Computed properties of CsPbCl2Br (P21/m)

The starting structure is that of CsPbI2Br (P2_1/m), with I replaced by Cl.

Method
The geometry is from PBEsol (VASP, 450 eV cutoff) under symmetry constraints. Single-point runs followed with the hybrid HSE06@PBE (GPAW) and LAK (VASP).

Computing times, on virtual CPUs of a shared server
Method | k-points | One run
PBEsol (VASP) | 6×2×4 | not given
LAK (VASP) | 6×2×4 | not given
HSE06@PBE (GPAW) | 3×1×2 | 2.1 min on 2 CPUs
One run is the wall time to compute the 10-atom cell from scratch, at fixed geometry with those k-points, plus any analysis of its bands, orbitals and charges, which differs between methods.

A machine-learned potential finds that this structure, once disturbed, distorts and gains at least 17 meV per atom. The HSE06@PBE k-mesh misses a band edge, which was reached by a step of 0.14 eV along the PBEsol bands. Spin-orbit coupling is left out of the properties listed below, though the crystal holds Pb. The formation energy's elemental references include the Br2 molecule. In PBEsol, the valence edge lies off the points of symmetry and was only roughly located, which at times puts the hole mass 10% or more off.

Structure
The crystal is monoclinic (P21/m). Its primitive cell in POSCAR format:
CsPbCl2Br
1.0
4.176 0 0.178
0 14.7802 0
0.0189 0 5.861
Cl Br Cs Pb
4 2 2 2
Direct
0.9994 0.8651 0.0147
0.0006 0.3651 0.9853
0.0006 0.1349 0.9853
0.9994 0.6349 0.0147
0.5 0 0.5
0.5 0.5 0.5
0.4617 0.75 0.4198
0.5383 0.25 0.5802
0.5 0 0
0.5 0.5 0

Properties
Property | PBEsol | HSE06@PBE | LAK
Band gap (eV) | 2.60 | 3.45 | 3.33
Formation energy (eV/atom) | −1.442 | n/a | n/a
Volume per atom (Å³) | 36.17 | n/a | n/a
Harmonic-mean electron mass (m_e) | 0.268 | n/a | 0.795
Harmonic-mean hole mass (m_e) | 0.44 | n/a | 0.48

In PBEsol the gap is indirect; the valence edge is mainly Br p, Cl p and Pb s; the conduction edge is mainly Pb p. The machine-learned potential PET-MAD-S 1.6 has no result, as it relaxes the crystal to another structure.